Computed properties of Ba2Sb2S5 (P21/c)

This crystal was modelled from Ba2Bi2O5 (P21/c) by replacing Bi by Sb, then replacing O by S.

How was it computed?
The geometry is from r2SCAN (our DFT code, 500 eV cutoff) under symmetry constraints. Single-point runs followed with G0W0@r2SCAN (VASP). Values from PBEsol (our DFT code) follow a separate relaxation.

Computing times, on virtual CPUs of a shared AMD EPYC server
Method | k-points | One run
r2SCAN (our DFT code) | 3×2×3 | 68 s on 1 CPU
PBEsol (our DFT code) | 3×2×3 | 43 s on 1 CPU
r2SCAN+D3(BJ) (our DFT code) | 3×2×3 | 26 s on 2 CPUs
TASK (VASP) | 3×2×3 | not given
HSE06 (our DFT code) | 1×1×2 | 26 s on 1 CPU
DD-PBE0 (our DFT code) | 1×1×2 | 24 s on 1 CPU
G0W0@r2SCAN (VASP) | 2×1×2 | not given
One run is the wall time to compute the 18-atom cell from scratch, at fixed geometry with those k-points, plus any analysis of its bands, orbitals and charges, which differs between methods. One run of DD-PBE0 (our DFT code) leaves out the run for its permittivity.

The G0W0@r2SCAN gap is rough, as its basis and k-mesh aren't fully converged. Spin-orbit coupling is left out of the properties listed below, though the crystal holds Sb. The formation energy's elemental references include the S8 molecule.

Where are the atoms?
The crystal is monoclinic (P21/c). Its primitive cell in extended XYZ format, in Å:
18
Lattice="8.56 0 0.013 0 9.0596 0 -1.2056 0 6.7148" pbc="T T T"
S 0 0 0
S -0.603 4.53 3.357
S 1.594 6.759 6.416
S 5.76 2.3 0.312
S 5.157 2.229 3.669
S 2.197 6.83 3.059
S 1.817 0.828 4.703
S 5.538 8.232 2.024
S 4.935 5.357 5.382
S 2.42 3.702 1.346
Ba 2.708 0.568 1.429
Ba 4.646 8.492 5.299
Ba 5.249 5.098 1.941
Ba 2.106 3.962 4.786
Sb 0.92 5.615 1.376
Sb 6.435 3.445 5.352
Sb 7.038 1.085 1.994
Sb 0.317 7.975 4.733

What does the calculation predict?
Property | Method and value
Band gap (eV) | r2SCAN gives 1.66, G0W0@r2SCAN gives 2.28, PBEsol gives 1.15
Formation energy (eV/atom) | r2SCAN gives −1.326, PBEsol gives −1.160
Volume per atom (Å³) | r2SCAN gives 28.94, PBEsol gives 27.35
Bulk modulus (GPa) | PBEsol gives 28

In r2SCAN the gap is indirect; the valence edge is mainly S p; the conduction edge is mainly Sb p and S p.

What is known of its stability?
At 0 K, r2SCAN finds it unstable, with imaginary vibration at the zone centre (down to 76i cm⁻¹).